Relaxed structures: BeHg2Te3

The amount of Ag in BeHg2Te3 was varied, by putting it in place of one Hg atom (site 2 of 4) in cells of 48 and 12 atoms. In each cell the atoms and the lattice relaxed.

BeHg2Te3 (P3m1), relaxed in vdW-DF3-opt2 (Quantum ESPRESSO):
{"group": "P3m1", "cell": {"a": 4.408, "c": 22.136}, "sites": [["Be", "1a", 0, 0, 0.4881], ["Be", "1b", "1/3", "2/3", 0.3467], ["Hg", "1a", 0, 0, 0.0094], ["Hg", "1b", "1/3", "2/3", 0.8294], ["Hg", "1c", "2/3", "1/3", 0.1895], ["Hg", "1c", "2/3", "1/3", 0.6498], ["Te", "1a", 0, 0, 0.1355], ["Te", "1a", 0, 0, 0.5968], ["Te", "1b", "1/3", "2/3", 0.4568], ["Te", "1b", "1/3", "2/3", 0.9556], ["Te", "1c", "2/3", "1/3", 0.3165], ["Te", "1c", "2/3", "1/3", 0.7758]]}

BeHg2Te3 (P3m1), relaxed in LDA (GPAW):
{"group": "P3m1", "cell": {"a": 4.336, "c": 21.575}, "sites": [["Be", "1a", 0, 0, 0.4884], ["Be", "1b", "1/3", "2/3", 0.3457], ["Hg", "1a", 0, 0, 0.0085], ["Hg", "1b", "1/3", "2/3", 0.8293], ["Hg", "1c", "2/3", "1/3", 0.1879], ["Hg", "1c", "2/3", "1/3", 0.6504], ["Te", "1a", 0, 0, 0.1353], ["Te", "1a", 0, 0, 0.5987], ["Te", "1b", "1/3", "2/3", 0.4572], ["Te", "1b", "1/3", "2/3", 0.9561], ["Te", "1c", "2/3", "1/3", 0.3155], ["Te", "1c", "2/3", "1/3", 0.777]]}

BeHg2Te3 (P3m1), relaxed in r2SCAN+D3(BJ)-ATM (our DFT code):
{"group": "P3m1", "cell": {"a": 4.397, "c": 21.966}, "sites": [["Be", "1a", 0, 0, 0.4888], ["Be", "1b", "1/3", "2/3", 0.3462], ["Hg", "1a", 0, 0, 0.0088], ["Hg", "1b", "1/3", "2/3", 0.8295], ["Hg", "1c", "2/3", "1/3", 0.1883], ["Hg", "1c", "2/3", "1/3", 0.6506], ["Te", "1a", 0, 0, 0.135], ["Te", "1a", 0, 0, 0.5982], ["Te", "1b", "1/3", "2/3", 0.4569], ["Te", "1b", "1/3", "2/3", 0.9558], ["Te", "1c", "2/3", "1/3", 0.3152], ["Te", "1c", "2/3", "1/3", 0.7766]]}

BeHg2Te3 (P3m1), relaxed in CAM-B3LYP (our DFT code):
{"group": "P3m1", "cell": {"a": 4.435, "c": 21.988}, "sites": [["Be", "1a", 0, 0, 0.4902], ["Be", "1b", "1/3", "2/3", 0.3465], ["Hg", "1a", 0, 0, 0.0075], ["Hg", "1b", "1/3", "2/3", 0.8291], ["Hg", "1c", "2/3", "1/3", 0.1863], ["Hg", "1c", "2/3", "1/3", 0.6508], ["Te", "1a", 0, 0, 0.1346], ["Te", "1a", 0, 0, 0.6], ["Te", "1b", "1/3", "2/3", 0.4571], ["Te", "1b", "1/3", "2/3", 0.9562], ["Te", "1c", "2/3", "1/3", 0.3138], ["Te", "1c", "2/3", "1/3", 0.7778]]}

Ag substituting for Hg (site 2 of 4) in BeHg2Te3 (P3m1), 6.25% Ag, spin-polarized, relaxed in r2SCAN (our DFT code):
{"group": "P3m1", "cell": {"a": 8.791, "c": 22.103}, "sites": [["Ag", "1a", 0, 0, 0.1918], ["Be", "1b", "1/3", "2/3", 0.345], ["Be", "1c", "2/3", "1/3", 0.4884], ["Be", "3d", 0.1666, 0.3333, 0.4882], ["Be", "3d", 0.3276, 0.1638, 0.3457], ["Hg", "1a", 0, 0, 0.6498], ["Hg", "1b", "1/3", "2/3", 0.8282], ["Hg", "1c", "2/3", "1/3", 0.01], ["Hg", "3d", 0.0072, 0.5036, 0.1871], ["Hg", "3d", 0.1689, 0.3377, 0.0117], ["Hg", "3d", 0.3319, 0.166, 0.8309], ["Hg", "3d", 0.5002, 0.0003, 0.6505], ["Te", "1a", 0, 0, 0.3147], ["Te", "1a", 0, 0, 0.776], ["Te", "1b", "1/3", "2/3", 0.4559], ["Te", "1b", "1/3", "2/3", 0.9545], ["Te", "1c", "2/3", "1/3", 0.1354], ["Te", "1c", "2/3", "1/3", 0.5979], ["Te", "3d", 0.0007, 0.5003, 0.3141], ["Te", "3d", 0.161, 0.3219, 0.1358], ["Te", "3d", 0.1669, 0.3339, 0.5978], ["Te", "3d", 0.3316, 0.1658, 0.9564], ["Te", "3d", 0.3341, 0.1671, 0.4564], ["Te", "3d", 0.5009, 0.0018, 0.7764]]}

Ag substituting for Hg (site 2 of 4) in BeHg2Te3 (P3m1), 6.25% Ag, spin-polarized, relaxed in PBEsol (our DFT code):
{"group": "P3m1", "cell": {"a": 8.714, "c": 21.855}, "sites": [["Ag", "1a", 0, 0, 0.1928], ["Be", "1b", "1/3", "2/3", 0.3445], ["Be", "1c", "2/3", "1/3", 0.4877], ["Be", "3d", 0.1666, 0.3333, 0.4872], ["Be", "3d", 0.329, 0.1645, 0.345], ["Hg", "1a", 0, 0, 0.6494], ["Hg", "1b", "1/3", "2/3", 0.8294], ["Hg", "1c", "2/3", "1/3", 0.01], ["Hg", "3d", 0.0075, 0.5037, 0.1867], ["Hg", "3d", 0.1682, 0.3363, 0.012], ["Hg", "3d", 0.3323, 0.1661, 0.8306], ["Hg", "3d", 0.5, 0.0001, 0.6502], ["Te", "1a", 0, 0, 0.3154], ["Te", "1a", 0, 0, 0.7759], ["Te", "1b", "1/3", "2/3", 0.456], ["Te", "1b", "1/3", "2/3", 0.9558], ["Te", "1c", "2/3", "1/3", 0.1358], ["Te", "1c", "2/3", "1/3", 0.5978], ["Te", "3d", 0.0004, 0.5002, 0.3145], ["Te", "3d", 0.1598, 0.3196, 0.1367], ["Te", "3d", 0.1669, 0.3339, 0.5974], ["Te", "3d", 0.3316, 0.1658, 0.9565], ["Te", "3d", 0.3343, 0.1671, 0.4565], ["Te", "3d", 0.5005, 0.0009, 0.7765]]}

Ag substituting for Hg (site 2 of 4) in BeHg2Te3 (P3m1), 6.25% Ag, spin-polarized, relaxed in r2SCAN+D3(BJ)-ATM (our DFT code):
{"group": "P3m1", "cell": {"a": 8.738, "c": 22.035}, "sites": [["Ag", "1a", 0, 0, 0.1926], ["Be", "1b", "1/3", "2/3", 0.345], ["Be", "1c", "2/3", "1/3", 0.488], ["Be", "3d", 0.1666, 0.3333, 0.4878], ["Be", "3d", 0.3281, 0.1641, 0.3456], ["Hg", "1a", 0, 0, 0.6496], ["Hg", "1b", "1/3", "2/3", 0.8277], ["Hg", "1c", "2/3", "1/3", 0.0103], ["Hg", "3d", 0.0075, 0.5038, 0.1874], ["Hg", "3d", 0.1694, 0.3388, 0.012], ["Hg", "3d", 0.3315, 0.1657, 0.8314], ["Hg", "3d", 0.5002, 0.0004, 0.6506], ["Te", "1a", 0, 0, 0.315], ["Te", "1a", 0, 0, 0.7756], ["Te", "1b", "1/3", "2/3", 0.4558], ["Te", "1b", "1/3", "2/3", 0.9538], ["Te", "1c", "2/3", "1/3", 0.1355], ["Te", "1c", "2/3", "1/3", 0.5974], ["Te", "3d", 0.0005, 0.5002, 0.3142], ["Te", "3d", 0.1607, 0.3215, 0.1359], ["Te", "3d", 0.167, 0.334, 0.5973], ["Te", "3d", 0.3313, 0.1657, 0.9565], ["Te", "3d", 0.3342, 0.1671, 0.4563], ["Te", "3d", 0.5013, 0.0026, 0.7762]]}

Ag substituting for Hg (site 2 of 4) in BeHg2Te3 (P3m1), 25% Ag, relaxed in r2SCAN (our DFT code):
12
Lattice="2.1642 3.7485 0 -4.3283 0 0 0 0 22.2584" pbc="T T T"
Hg 0 0 0.362
Te 0 0 3.075
Ag 0 2.499 4.201
Te 0 2.499 6.95
Be -2.164 1.249 7.638
Te -2.164 1.249 10.116
Be 0 0 10.813
Te 0 0 13.26
Hg 0 2.499 14.486
Te 0 2.499 17.256
Hg -2.164 1.249 18.541
Te -2.164 1.249 21.288

Ag substituting for Hg (site 2 of 4) in BeHg2Te3 (P3m1), 25% Ag, relaxed in PBEsol (our DFT code):
12
Lattice="2.144 3.7135 0 -4.288 0 0 0 0 21.9974" pbc="T T T"
Hg 0 0 0.372
Te 0 0 3.071
Ag 0 2.476 4.153
Te 0 2.476 6.867
Be -2.144 1.238 7.529
Te -2.144 1.238 9.989
Be 0 0 10.665
Te 0 0 13.091
Hg 0 2.476 14.31
Te 0 2.476 17.056
Hg -2.144 1.238 18.328
Te -2.144 1.238 21.055

Ag substituting for Hg (site 2 of 4) in BeHg2Te3 (P3m1), 25% Ag, relaxed in vdW-DF3-opt2 (Quantum ESPRESSO):
12
Lattice="2.1518 3.7271 0 -4.3037 0 0 0 0 22.3743" pbc="T T T"
Hg 0 0 0.399
Te 0 0 3.121
Ag 0 2.485 4.268
Te 0 2.485 7.004
Be -2.152 1.242 7.68
Te -2.152 1.242 10.151
Be 0 0 10.839
Te 0 0 13.278
Hg 0 2.485 14.548
Te 0 2.485 17.317
Hg -2.152 1.242 18.65
Te -2.152 1.242 21.398

Ag substituting for Hg (site 2 of 4) in BeHg2Te3 (P3m1), 25% Ag, relaxed in LDA (GPAW):
12
Lattice="2.1233 3.6777 0 -4.2467 0 0 0 0 21.6925" pbc="T T T"
Hg 0 0 0.372
Te 0 0 3.045
Ag 0 2.452 4.077
Te 0 2.452 6.755
Be -2.123 1.226 7.407
Te -2.123 1.226 9.845
Be 0 0 10.513
Te 0 0 12.916
Hg 0 2.452 14.114
Te 0 2.452 16.83
Hg -2.123 1.226 18.079
Te -2.123 1.226 20.778

Ag substituting for Hg (site 2 of 4) in BeHg2Te3 (P3m1), 25% Ag, relaxed in r2SCAN+D3(BJ)-ATM (our DFT code):
12
Lattice="2.1502 3.7242 0 -4.3004 0 0 0 0 22.2046" pbc="T T T"
Hg 0 0 0.37
Te 0 0 3.071
Ag 0 2.483 4.203
Te 0 2.483 6.937
Be -2.15 1.241 7.618
Te -2.15 1.241 10.088
Be 0 0 10.779
Te 0 0 13.216
Hg 0 2.483 14.452
Te 0 2.483 17.207
Hg -2.15 1.241 18.501
Te -2.15 1.241 21.234
